Relaxed structures: TaNbWSi6

In TaNbWSi6, every Nb atom was replaced by Ti, V or Zr. Each began in the structure of TaNbWSi6, and the atoms and the lattice relaxed within its symmetry.

TaNbWSi6 (Fmm2), relaxed in LDA (GPAW):
{"group": "Fmm2", "cell": {"a": 4.562, "b": 7.996, "c": 13.666}, "sites": [["Nb", "4a", 0, 0, 0.9999], ["Si", "8c", 0, 0.1667, 0.1664], ["Si", "8c", 0, 0.1668, 0.5012], ["Si", "8c", 0, 0.167, 0.8323], ["Ta", "4a", 0, 0, 0.3333], ["W", "4a", 0, 0, 0.6669]]}

TaNbWSi6 (Fmm2), relaxed in rSCAN (VASP):
{"group": "Fmm2", "cell": {"a": 4.611, "b": 8.03, "c": 13.799}, "sites": [["Nb", "4a", 0, 0, 0.9997], ["Si", "8c", 0, 0.1667, 0.5015], ["Si", "8c", 0, 0.1669, 0.1666], ["Si", "8c", 0, 0.1672, 0.8319], ["Ta", "4a", 0, 0, 0.3333], ["W", "4a", 0, 0, 0.667]]}

TaTiWSi6 (Fmm2), relaxed in PBEsol (our DFT code):
{"group": "Fmm2", "cell": {"a": 4.553, "b": 8.034, "c": 13.649}, "sites": [["Si", "8c", 0, 0.1667, 0.166], ["Si", "8c", 0, 0.1673, 0.8319], ["Si", "8c", 0, 0.1684, 0.502], ["Ta", "4a", 0, 0, 0.3355], ["Ti", "4a", 0, 0, 0.9986], ["W", "4a", 0, 0, 0.6661]]}

TaTiWSi6 (Fmm2), relaxed in rSCAN (VASP):
{"group": "Fmm2", "cell": {"a": 4.573, "b": 8.025, "c": 13.712}, "sites": [["Si", "8c", 0, 0.1668, 0.1662], ["Si", "8c", 0, 0.1672, 0.8311], ["Si", "8c", 0, 0.1685, 0.5025], ["Ta", "4a", 0, 0, 0.3359], ["Ti", "4a", 0, 0, 0.9984], ["W", "4a", 0, 0, 0.666]]}

TaVWSi6 (Fmm2), relaxed in rSCAN (VASP):
{"group": "Fmm2", "cell": {"a": 4.547, "b": 7.894, "c": 13.596}, "sites": [["Si", "8c", 0, 0.1652, 0.1636], ["Si", "8c", 0, 0.1658, 0.835], ["Si", "8c", 0, 0.1669, 0.5013], ["Ta", "4a", 0, 0, 0.3339], ["V", "4a", 0, 0, 0.9998], ["W", "4a", 0, 0, 0.6663]]}

TaZrWSi6 (Fmm2), relaxed in PBEsol (our DFT code):
{"group": "Fmm2", "cell": {"a": 4.629, "b": 8.195, "c": 13.858}, "sites": [["Si", "8c", 0, 0.1682, 0.8283], ["Si", "8c", 0, 0.1682, 0.1691], ["Si", "8c", 0, 0.1684, 0.5028], ["Ta", "4a", 0, 0, 0.335], ["W", "4a", 0, 0, 0.6665], ["Zr", "4a", 0, 0, 0.9982]]}

TaZrWSi6 (Fmm2), relaxed in LDA (GPAW):
{"group": "Fmm2", "cell": {"a": 4.607, "b": 8.148, "c": 13.795}, "sites": [["Si", "8c", 0, 0.1679, 0.8283], ["Si", "8c", 0, 0.1679, 0.1691], ["Si", "8c", 0, 0.1681, 0.5028], ["Ta", "4a", 0, 0, 0.3349], ["W", "4a", 0, 0, 0.6665], ["Zr", "4a", 0, 0, 0.9983]]}

TaZrWSi6 (Fmm2), relaxed in rSCAN (VASP):
{"group": "Fmm2", "cell": {"a": 4.657, "b": 8.189, "c": 13.931}, "sites": [["Si", "8c", 0, 0.1679, 0.5037], ["Si", "8c", 0, 0.1679, 0.8272], ["Si", "8c", 0, 0.1683, 0.1694], ["Ta", "4a", 0, 0, 0.3355], ["W", "4a", 0, 0, 0.6664], ["Zr", "4a", 0, 0, 0.9977]]}
